Relaxed structures: Pb3CdS2Se2

A uniaxial stress strained Pb3CdS2Se2 along [11-20]. Positive strain is tensile. Indices refer to the conventional cell of the ordered crystal (R3m). The atoms and the rest of the lattice relaxed, so that the only stress is the imposed one.

Pb3CdS2Se2 (R3m), relaxed in r2SCANh+SOC:
{"group": "R3m", "cell": {"a": 4.183, "c": 41.832}, "sites": [["Cd", "3a", 0, 0, 0.0063], ["Pb", "3a", 0, 0, 0.2557], ["Pb", "3a", 0, 0, 0.4994], ["Pb", "3a", 0, 0, 0.7489], ["S", "3a", 0, 0, 0.1191], ["S", "3a", 0, 0, 0.3675], ["Se", "3a", 0, 0, 0.6299], ["Se", "3a", 0, 0, 0.8731]]}

Pb3CdS2Se2 (R3m), -1.5% uniaxial strain along [11-20], relaxed in HSE06:
{"group": "Cm", "cell": {"a": 7.326, "b": 4.139, "c": 14.009, "beta": 100.07}, "sites": [["Cd", "2a", 0.0006, 0, 0.0094], ["Pb", "2a", 0.2461, 0.5, 0.2404], ["Pb", "2a", 0.2522, 0, 0.7609], ["Pb", "2a", 0.498, 0, 0.4915], ["S", "2a", 0.1246, 0, 0.3647], ["S", "2a", 0.3779, 0, 0.1117], ["Se", "2a", 0.1265, 0.5, 0.8961], ["Se", "2a", 0.3741, 0.5, 0.6252]]}

Pb3CdS2Se2 (R3m), -1.5% uniaxial strain along [11-20], relaxed in PBEsol:
{"group": "Cm", "cell": {"a": 7.238, "b": 4.096, "c": 13.863, "beta": 100.27}, "sites": [["Cd", "2a", 0.0021, 0, 0.0099], ["Pb", "2a", 0.2473, 0.5, 0.2399], ["Pb", "2a", 0.2526, 0, 0.7611], ["Pb", "2a", 0.4977, 0, 0.4909], ["S", "2a", 0.1229, 0, 0.3643], ["S", "2a", 0.374, 0, 0.111], ["Se", "2a", 0.1291, 0.5, 0.8975], ["Se", "2a", 0.3744, 0.5, 0.6253]]}

Pb3CdS2Se2 (R3m), -1.5% uniaxial strain along [11-20], relaxed in r2SCAN:
{"group": "Cm", "cell": {"a": 7.322, "b": 4.14, "c": 14.044, "beta": 100.14}, "sites": [["Cd", "2a", 0.0015, 0, 0.0095], ["Pb", "2a", 0.2468, 0.5, 0.2402], ["Pb", "2a", 0.2525, 0, 0.761], ["Pb", "2a", 0.4979, 0, 0.4914], ["S", "2a", 0.1237, 0, 0.3646], ["S", "2a", 0.3759, 0, 0.1115], ["Se", "2a", 0.1276, 0.5, 0.8965], ["Se", "2a", 0.3741, 0.5, 0.6253]]}

Pb3CdS2Se2 (R3m), -1.5% uniaxial strain along [11-20], relaxed in r2SCANh+SOC:
{"group": "Cm", "cell": {"a": 7.31, "b": 4.12, "c": 14.021, "beta": 100.1}, "sites": [["Cd", "2a", 0.4981, 0.5, 0.9891], ["Pb", "2a", 0.0025, 0.5, 0.5075], ["Pb", "2a", 0.2468, 0.5, 0.2383], ["Pb", "2a", 0.256, 0, 0.7584], ["S", "2a", 0.1217, 0.5, 0.8899], ["S", "2a", 0.3754, 0.5, 0.6364], ["Se", "2a", 0.1261, 0, 0.3758], ["Se", "2a", 0.3736, 0, 0.1046]]}

Pb3CdS2Se2 (R3m), -3% uniaxial strain along [11-20], relaxed in HSE06:
{"group": "Cm", "cell": {"a": 7.514, "b": 4.076, "c": 14.059, "beta": 98.77}, "sites": [["Cd", "2a", 0.0445, 0, 0.0014], ["Pb", "2a", 0.248, 0, 0.7624], ["Pb", "2a", 0.2641, 0.5, 0.245], ["Pb", "2a", 0.4989, 0, 0.5125], ["S", "2a", 0.0839, 0.5, 0.8788], ["S", "2a", 0.3501, 0.5, 0.6281], ["Se", "2a", 0.1207, 0, 0.3706], ["Se", "2a", 0.3899, 0, 0.1012]]}

Pb3CdS2Se2 (R3m), -3% uniaxial strain along [11-20], relaxed in PBEsol:
{"group": "Cm", "cell": {"a": 7.274, "b": 4.034, "c": 13.958, "beta": 100.55}, "sites": [["Cd", "2a", 0.0009, 0, 0.0099], ["Pb", "2a", 0.248, 0.5, 0.24], ["Pb", "2a", 0.2515, 0, 0.7611], ["Pb", "2a", 0.4983, 0, 0.491], ["S", "2a", 0.1243, 0, 0.3643], ["S", "2a", 0.3771, 0, 0.1112], ["Se", "2a", 0.1261, 0.5, 0.8973], ["Se", "2a", 0.3738, 0.5, 0.6253]]}

Pb3CdS2Se2 (R3m), -3% uniaxial strain along [11-20], relaxed in r2SCAN:
{"group": "Cm", "cell": {"a": 7.37, "b": 4.077, "c": 14.119, "beta": 100.3}, "sites": [["Cd", "2a", 0.0013, 0, 0.9911], ["Pb", "2a", 0.0014, 0.5, 0.5086], ["Pb", "2a", 0.2489, 0.5, 0.2393], ["Pb", "2a", 0.2538, 0, 0.7598], ["S", "2a", 0.1179, 0.5, 0.888], ["S", "2a", 0.3734, 0.5, 0.635], ["Se", "2a", 0.1265, 0, 0.3746], ["Se", "2a", 0.3768, 0, 0.1036]]}

Pb3CdS2Se2 (R3m), -3% uniaxial strain along [11-20], relaxed in r2SCANh+SOC:
{"group": "Cm", "cell": {"a": 7.505, "b": 4.057, "c": 14.086, "beta": 98.82}, "sites": [["Cd", "2a", 0.0405, 0, 0.002], ["Pb", "2a", 0.004, 0.5, 0.5135], ["Pb", "2a", 0.2527, 0, 0.7633], ["Pb", "2a", 0.2656, 0.5, 0.2458], ["S", "2a", 0.0839, 0.5, 0.8786], ["S", "2a", 0.3493, 0.5, 0.6275], ["Se", "2a", 0.1184, 0, 0.3698], ["Se", "2a", 0.3856, 0, 0.0994]]}

Pb3CdS2Se2 (R3m), -4.5% uniaxial strain along [11-20], relaxed in HSE06:
{"group": "Cm", "cell": {"a": 7.545, "b": 4.013, "c": 14.164, "beta": 98.98}, "sites": [["Cd", "2a", 0.0484, 0, 0.0021], ["Pb", "2a", 0.2461, 0, 0.7627], ["Pb", "2a", 0.2656, 0.5, 0.2454], ["Pb", "2a", 0.4972, 0, 0.5128], ["S", "2a", 0.0811, 0.5, 0.8781], ["S", "2a", 0.348, 0.5, 0.6276], ["Se", "2a", 0.1209, 0, 0.3704], ["Se", "2a", 0.3926, 0, 0.1009]]}

Pb3CdS2Se2 (R3m), -4.5% uniaxial strain along [11-20], relaxed in PBEsol:
{"group": "Cm", "cell": {"a": 7.309, "b": 3.971, "c": 14.058, "beta": 100.89}, "sites": [["Cd", "2a", 0.0002, 0, 0.9903], ["Pb", "2a", 0.0011, 0.5, 0.5089], ["Pb", "2a", 0.2495, 0.5, 0.2391], ["Pb", "2a", 0.2515, 0, 0.76], ["S", "2a", 0.1201, 0.5, 0.8886], ["S", "2a", 0.3745, 0.5, 0.6355], ["Se", "2a", 0.1267, 0, 0.3747], ["Se", "2a", 0.3764, 0, 0.1029]]}

Pb3CdS2Se2 (R3m), -4.5% uniaxial strain along [11-20], relaxed in r2SCAN:
{"group": "Cm", "cell": {"a": 7.528, "b": 4.013, "c": 14.183, "beta": 99.37}, "sites": [["Cd", "2a", 0.041, 0, 0.0007], ["Pb", "2a", 0.2478, 0, 0.7626], ["Pb", "2a", 0.2626, 0.5, 0.2445], ["Pb", "2a", 0.498, 0, 0.5123], ["S", "2a", 0.087, 0.5, 0.8796], ["S", "2a", 0.3522, 0.5, 0.6287], ["Se", "2a", 0.1217, 0, 0.3708], ["Se", "2a", 0.3898, 0, 0.1007]]}

Pb3CdS2Se2 (R3m), -4.5% uniaxial strain along [11-20], relaxed in r2SCANh+SOC:
{"group": "Cm", "cell": {"a": 7.542, "b": 3.994, "c": 14.178, "beta": 99.08}, "sites": [["Cd", "2a", 0.0444, 0, 0.0026], ["Pb", "2a", 0.003, 0.5, 0.5136], ["Pb", "2a", 0.2511, 0, 0.7635], ["Pb", "2a", 0.2674, 0.5, 0.2461], ["S", "2a", 0.0809, 0.5, 0.8782], ["S", "2a", 0.3469, 0.5, 0.627], ["Se", "2a", 0.1182, 0, 0.3696], ["Se", "2a", 0.388, 0, 0.0994]]}

Pb3CdS2Se2 (R3m), -4.5% uniaxial strain along [11-20], other dimensions held, relaxed in HSE06:
{"group": "Cm", "cell": {"a": 7.278, "b": 4.013, "c": 13.944, "beta": 100.02}, "sites": [["Cd", "2a", 0.4985, 0.5, 0.009], ["Pb", "2a", 0.2477, 0.5, 0.2401], ["Pb", "2a", 0.2506, 0, 0.7605], ["Pb", "2a", 0.4991, 0, 0.4912], ["S", "2a", 0.1264, 0, 0.3651], ["S", "2a", 0.3819, 0, 0.1124], ["Se", "2a", 0.1225, 0.5, 0.8962], ["Se", "2a", 0.3733, 0.5, 0.6254]]}

Pb3CdS2Se2 (R3m), -4.5% uniaxial strain along [11-20], other dimensions held, relaxed in PBEsol:
{"group": "Cm", "cell": {"a": 7.203, "b": 3.971, "c": 13.774, "beta": 100.04}, "sites": [["Cd", "2a", 0.499, 0.5, 0.99], ["Pb", "2a", 0.0015, 0.5, 0.5093], ["Pb", "2a", 0.2491, 0.5, 0.239], ["Pb", "2a", 0.2512, 0, 0.7602], ["S", "2a", 0.1213, 0.5, 0.8886], ["S", "2a", 0.3753, 0.5, 0.6356], ["Se", "2a", 0.127, 0, 0.3747], ["Se", "2a", 0.3757, 0, 0.1026]]}

Pb3CdS2Se2 (R3m), -4.5% uniaxial strain along [11-20], other dimensions held, relaxed in r2SCAN:
{"group": "Cm", "cell": {"a": 7.279, "b": 4.013, "c": 13.968, "beta": 100.0}, "sites": [["Cd", "2a", 0.4999, 0.5, 0.0093], ["Pb", "2a", 0.2482, 0.5, 0.24], ["Pb", "2a", 0.2509, 0, 0.7608], ["Pb", "2a", 0.499, 0, 0.4912], ["S", "2a", 0.1256, 0, 0.3648], ["S", "2a", 0.3804, 0, 0.112], ["Se", "2a", 0.1231, 0.5, 0.8966], ["Se", "2a", 0.373, 0.5, 0.6253]]}

Pb3CdS2Se2 (R3m), -4.5% uniaxial strain along [11-20], other dimensions held, relaxed in r2SCANh+SOC:
{"group": "Cm", "cell": {"a": 7.244, "b": 3.994, "c": 14.148, "beta": 99.83}, "sites": [["Cd", "2a", 0.4869, 0.5, 0.9843], ["Pb", "2a", 0.2465, 0.5, 0.2356], ["Pb", "2a", 0.2485, 0, 0.7557], ["Pb", "2a", 0.5, 0, 0.5046], ["S", "2a", 0.1234, 0.5, 0.8937], ["S", "2a", 0.3796, 0.5, 0.6396], ["Se", "2a", 0.1325, 0, 0.3785], ["Se", "2a", 0.3826, 0, 0.1081]]}
